Crystal record: CsLaHf2Se6 (P-6m2)

This crystal was built from CsLaZr2Se6 (P-6m2; itself made from BaZrSe3 by substitution) by replacing Zr by Hf.

GPAW relaxed the cell in PBEsol, with GPAW's PBE PAW data sets, plane waves to 550 eV, Gaussian smearing of 0.1 eV. A copy was also relaxed with the machine-learned potential PET-OMat-S.

Computing times, on virtual CPUs of a shared server
Method | k-points | One run
PBEsol (GPAW) | 5×5×5 | 3.1 min on 2 CPUs
LAK (VASP) | 5×5×5 | not given
PET-OMat-S | n/a | under 1 s on 1 CPU
One run is the wall time to compute the 10-atom cell from scratch, at fixed geometry with those k-points, plus any analysis of its bands, orbitals and charges, which differs between methods.

A machine-learned potential finds that this structure, once disturbed, distorts and gains at least 138 meV per atom.

Hexagonal, P-6m2 (No. 187), with a = 7.013 Å, c = 6.172 Å
Se 3k (0.3486, 0.1743, 1/2), 3j (0.1793, 0.3586, 0)
Hf 2g (0, 0, 0.245)
Cs 1e (2/3, 1/3, 0)
La 1d (1/3, 2/3, 1/2)

At 0 K, PET-OMat-S finds it unstable, with imaginary vibration at the zone centre (down to 97i cm⁻¹).

Property | PBEsol | PET-OMat-S
Formation energy (eV/atom) | −1.327 | −1.308
Volume per atom (Å³) | 26.29 | 27.98

It has no band gap in PBEsol.